Relaxed structures: MgSe

Shear strain was applied to MgSe between [001] and [110]. The strain is the decrease of the right angle between them, in hundredths of a radian. Only the atoms relaxed in the strained cells.

MgSe (P42/mnm), relaxed in r2SCAN+rVV10 (VASP):
{"group": "P4_2/mnm", "cell": {"a": 7.119, "c": 4.266}, "sites": [["Mg", "4f", 0.1723, 0.1723, 0], ["Se", "4g", 0.1902, 0.8098, 0]]}

MgSe (P42/mnm), +1.12% shear strain between [001] and [110], relaxed in r2SCAN (VASP):
{"group": "C2/m", "cell": {"a": 10.118, "b": 10.118, "c": 4.264, "beta": 90.64}, "sites": [["Mg", "4h", 0, 0.3283, 0.5], ["Mg", "4i", 0.1717, 0, 0.0002], ["Se", "4g", 0, 0.1898, 0], ["Se", "4i", 0.1898, 0.5, 0.4968]]}

MgSe (P42/mnm), +1.12% shear strain between [001] and [110], relaxed in PBEsol (VASP):
{"group": "C2/m", "cell": {"a": 10.108, "b": 10.108, "c": 4.271, "beta": 90.64}, "sites": [["Mg", "4h", 0, 0.3277, 0.5], ["Mg", "4i", 0.1723, 0, 0.0009], ["Se", "4g", 0, 0.1895, 0], ["Se", "4i", 0.1895, 0.5, 0.496]]}

MgSe (P42/mnm), +1.12% shear strain between [001] and [110], relaxed in r2SCAN+rVV10 (VASP):
{"group": "C2/m", "cell": {"a": 10.068, "b": 10.068, "c": 4.267, "beta": 90.64}, "sites": [["Mg", "4h", 0, 0.3277, 0.5], ["Mg", "4i", 0.1723, 0, 0.0009], ["Se", "4g", 0, 0.1902, 0], ["Se", "4i", 0.1902, 0.5, 0.496]]}

MgSe (P42/mnm), +2.25% shear strain between [001] and [110], relaxed in r2SCAN (VASP):
{"group": "C2/m", "cell": {"a": 10.118, "b": 10.118, "c": 4.265, "beta": 91.29}, "sites": [["Mg", "4h", 0, 0.3283, 0.5], ["Mg", "4i", 0.1717, 0, 0.0005], ["Se", "4g", 0, 0.1898, 0], ["Se", "4i", 0.1897, 0.5, 0.4933]]}

MgSe (P42/mnm), +2.25% shear strain between [001] and [110], relaxed in PBEsol (VASP):
{"group": "C2/m", "cell": {"a": 10.108, "b": 10.108, "c": 4.272, "beta": 91.29}, "sites": [["Mg", "4h", 0, 0.3277, 0.5], ["Mg", "4i", 0.1723, 0, 0.0014], ["Se", "4g", 0, 0.1895, 0], ["Se", "4i", 0.1894, 0.5, 0.4924]]}

MgSe (P42/mnm), +2.25% shear strain between [001] and [110], relaxed in r2SCAN+rVV10 (VASP):
{"group": "C2/m", "cell": {"a": 10.068, "b": 10.068, "c": 4.267, "beta": 91.29}, "sites": [["Mg", "4h", 0, 0.3278, 0.5], ["Mg", "4i", 0.1722, 0, 0.0015], ["Se", "4g", 0, 0.1902, 0], ["Se", "4i", 0.1902, 0.5, 0.4924]]}

MgSe (P42/mnm), +3.38% shear strain between [001] and [110], relaxed in r2SCAN (VASP):
{"group": "C2/m", "cell": {"a": 10.119, "b": 10.118, "c": 4.265, "beta": 91.94}, "sites": [["Mg", "4h", 0, 0.3283, 0.5], ["Mg", "4i", 0.1717, 0, 0.001], ["Se", "4g", 0, 0.1898, 0], ["Se", "4i", 0.1896, 0.5, 0.4898]]}

MgSe (P42/mnm), +3.38% shear strain between [001] and [110], relaxed in PBEsol (VASP):
{"group": "C2/m", "cell": {"a": 10.109, "b": 10.108, "c": 4.272, "beta": 91.94}, "sites": [["Mg", "4h", 0, 0.3277, 0.5], ["Mg", "4i", 0.1724, 0, 0.0021], ["Se", "4g", 0, 0.1895, 0], ["Se", "4i", 0.1893, 0.5, 0.4886]]}

MgSe (P42/mnm), +3.38% shear strain between [001] and [110], relaxed in r2SCAN+rVV10 (VASP):
{"group": "C2/m", "cell": {"a": 10.069, "b": 10.068, "c": 4.267, "beta": 91.94}, "sites": [["Mg", "4h", 0, 0.3278, 0.5], ["Mg", "4i", 0.1723, 0, 0.0021], ["Se", "4g", 0, 0.1902, 0], ["Se", "4i", 0.19, 0.5, 0.4886]]}
